Relaxed structures: TaSn2SSe5

Sheets with different numbers of layers were taken from layered TaSn2SSe5, stacked as in the bulk. Each sheet stands free in vacuum, and its atoms and in-plane lattice relaxed.

TaSn2SSe5 (Cm), relaxed in r2SCAN+D3(BJ)-ATM:
{"group": "Cm", "cell": {"a": 13.954, "b": 3.695, "c": 9.207, "beta": 104.82}, "sites": [["S", "2a", 0.1533, 0, 0.5242], ["Se", "2a", 0.0132, 0.5, 0.7916], ["Se", "2a", 0.201, 0, 0.1299], ["Se", "2a", 0.2972, 0.5, 0.8581], ["Se", "2a", 0.3651, 0.5, 0.4956], ["Se", "2a", 0.4744, 0, 0.2002], ["Sn", "2a", 0.0022, 0, 0.0018], ["Sn", "2a", 0.1749, 0.5, 0.3262], ["Ta", "2a", 0.3186, 0, 0.6723]]}

A sheet of TaSn2SSe5 (Cm), 1 layer, relaxed in r2SCAN+D3(BJ):
9
Lattice="3.7003 0 0 -1.8501 9.9941 0 0 0 16.4383" pbc="T T F"
Se 1.85 7.84 6.522
Se 1.85 1.352 6.825
Se 0 4.254 6.85
Sn 0 6.666 8.06
Sn 1.85 9.966 8.228
Ta 1.85 3.381 8.547
S 1.85 5.482 9.59
Se 0 8.796 9.786
Se 0 2.233 9.948

A sheet of TaSn2SSe5 (Cm), 1 layer, relaxed in rVV10:
9
Lattice="3.7856 0 0 -1.8928 10.1902 0 0 0 16.4383" pbc="T T F"
Se 1.893 8.018 6.402
Se 1.893 1.461 6.818
Se 0 4.257 6.894
Sn 0 6.804 7.964
Sn 1.893 10.158 8.176
Ta 1.893 3.458 8.675
S 1.893 5.574 9.629
Se 0 8.952 9.767
Se 0 2.271 10.032

A sheet of TaSn2SSe5 (Cm), 1 layer, relaxed in r2SCAN+D3(BJ)-ATM:
9
Lattice="3.7018 0 0 -1.8509 9.9976 0 0 0 16.4383" pbc="T T F"
Se 1.851 7.844 6.523
Se 1.851 1.352 6.826
Se 0 4.255 6.85
Sn 0 6.668 8.059
Sn 1.851 9.97 8.229
Ta 1.851 3.383 8.547
S 1.851 5.484 9.589
Se 0 8.797 9.785
Se 0 2.234 9.946

A sheet of TaSn2SSe5 (Cm), 2 layers, relaxed in r2SCAN+D3(BJ):
18
Lattice="3.6968 0 0 -1.8484 10.0063 0 0 0 22.5009" pbc="T T F"
Se 1.848 7.813 6.487
Se 1.848 1.307 6.768
Se 0 4.252 6.767
Sn 0 6.641 8.027
Sn 1.848 9.943 8.183
Ta 1.848 3.366 8.456
S 1.848 5.447 9.547
Se 0 8.767 9.75
Se 0 2.232 9.855
Se 1.848 0.992 12.684
Se 0 4.502 12.925
Se 1.848 7.44 12.945
Sn 1.848 9.83 14.22
Sn 1.848 3.138 14.359
Ta 0 6.542 14.62
S 0 8.631 15.716
Se 0 1.971 15.924
Se 1.848 5.406 16.04

A sheet of TaSn2SSe5 (Cm), 2 layers, relaxed in rVV10:
18
Lattice="3.7868 0 0 -1.8934 10.2274 0 0 0 22.5009" pbc="T T F"
Se 1.893 8.064 6.408
Se 1.893 1.445 6.79
Se 0 4.328 6.808
Sn 0 6.841 7.959
Sn 1.893 10.206 8.184
Ta 1.893 3.506 8.572
S 1.893 5.593 9.603
Se 0 8.969 9.786
Se 0 2.349 9.944
Se 1.893 0.973 12.552
Se 0 4.647 12.886
Se 1.893 7.485 12.961
Sn 1.893 9.999 14.119
Sn 1.893 3.157 14.274
Ta 0 6.649 14.723
S 0 8.752 15.732
Se 0 1.96 15.881
Se 1.893 5.469 16.092

A sheet of TaSn2SSe5 (Cm), 2 layers, relaxed in r2SCAN+D3(BJ)-ATM:
18
Lattice="3.7 0 0 -1.85 10.0126 0 0 0 22.5009" pbc="T T F"
Se 1.85 7.815 6.465
Se 1.85 1.305 6.749
Se 0 4.248 6.75
Sn 0 6.641 8.004
Sn 1.85 9.946 8.162
Ta 1.85 3.364 8.439
S 1.85 5.447 9.524
Se 0 8.769 9.728
Se 0 2.229 9.837
Se 1.85 0.997 12.701
Se 0 4.51 12.948
Se 1.85 7.446 12.968
Sn 1.85 9.84 14.236
Sn 1.85 3.144 14.378
Ta 0 6.552 14.645
S 0 8.64 15.735
Se 0 1.976 15.942
Se 1.85 5.414 16.062
